MnBiS3 (C2/m)

MnBiS3 was derived from MnPS3 (C2/m) by replacing P by Bi.

rev-vdW-DF2: plane-wave DFT (VASP), gave the structure
r2SCAN: meta-GGA DFT (GPAW), at the rev-vdW-DF2 geometry

Computing times, on virtual CPUs of a shared server
Method | k-points | One run
rev-vdW-DF2 (VASP) | 5×5×4 | not given
r2SCAN (GPAW) | 5×5×4 | 7.5 min on 8 CPUs
One run is the wall time to compute the 10-atom cell from scratch, at fixed geometry with those k-points, plus any analysis of its bands, orbitals and charges, which differs between methods.

Spin-orbit coupling is left out of the properties listed below, though the crystal holds Bi. The formation energy's elemental references include antiferromagnetic fcc Mn and the S8 molecule. In rev-vdW-DF2, the conduction edge lies off the points of symmetry and was only roughly located, which at times puts the electron mass 10% or more off. Bulk MnBiS3 was computed with one antiparallel order, which can lower its symmetry. At its relaxed geometry under rev-vdW-DF2, the parallel order ends about 185 meV per magnetic atom higher, and no other order was tried.

The crystal is monoclinic (C2/m). Its primitive cell in extended XYZ format, in Å:
10
Lattice="3.2054 -5.4595 -0.0253 3.2054 5.4595 -0.0253 -2.1881 0 6.2018" pbc="T T T"
Bi 0.052 0 1.544
Bi 4.171 0 4.607
S 1.405 -2.345 1.376
S 2.818 -2.345 4.775
S 0.526 0 4.849
S 3.697 0 1.302
S 2.817 2.345 4.775
S 1.405 2.345 1.376
Mn 3.205 1.85 -0.025
Mn 3.205 -1.85 -0.025

Mn has 6 S at 2.33 to 2.34 Å; Bi has 3 S at 2.71 to 2.77 Å.

Property | rev-vdW-DF2 | r2SCAN
Band gap (eV) | 0.45 | 0.55
Formation energy (eV/atom) | −0.471 | n/a
Volume per atom (Å³) | 21.65 | n/a
Harmonic-mean electron mass (m_e) | 0.573 | n/a

In rev-vdW-DF2 the gap is indirect; the valence edge is mainly S p and Mn d; the conduction edge is mainly Mn d.